Relaxed structures: Hf8Al3Ge

In Hf8Al3Ge, one Al atom in 6 (site 2 of 3) was replaced by Zn, Ga or In. All runs used one cell of 24 atoms, in which the atoms and the lattice relaxed.

Zn substituting for Al (site 2 of 3) in Hf8Al3Ge (P422), 1 in 6, relaxed in PBEsol (VASP):
{"group": "I422", "cell": {"a": 9.424, "c": 10.472}, "sites": [["Al", "2a", 0, 0, 0], ["Al", "4c", 0, 0.5, 0], ["Al", "4d", 0, 0.5, 0.25], ["Ge", "4e", 0, 0, 0.2491], ["Hf", "16k", 0.0963, 0.2468, 0.6252], ["Hf", "16k", 0.0986, 0.2483, 0.1256], ["Zn", "2b", 0, 0, 0.5]]}

Ga substituting for Al (site 2 of 3) in Hf8Al3Ge (P422), 1 in 6, relaxed in PBEsol (VASP):
{"group": "I422", "cell": {"a": 9.426, "c": 10.48}, "sites": [["Al", "2a", 0, 0, 0], ["Al", "4c", 0, 0.5, 0], ["Al", "4d", 0, 0.5, 0.25], ["Ga", "2b", 0, 0, 0.5], ["Ge", "4e", 0, 0, 0.2479], ["Hf", "16k", 0.0965, 0.2469, 0.6252], ["Hf", "16k", 0.0982, 0.2486, 0.1256]]}

In substituting for Al (site 2 of 3) in Hf8Al3Ge (P422), 1 in 6, relaxed in PBEsol (VASP):
{"group": "I422", "cell": {"a": 9.473, "c": 10.551}, "sites": [["Al", "2a", 0, 0, 0], ["Al", "4c", 0, 0.5, 0], ["Al", "4d", 0, 0.5, 0.25], ["Ge", "4e", 0, 0, 0.2442], ["Hf", "16k", 0.0968, 0.2489, 0.1258], ["Hf", "16k", 0.0993, 0.2514, 0.6296], ["In", "2b", 0, 0, 0.5]]}
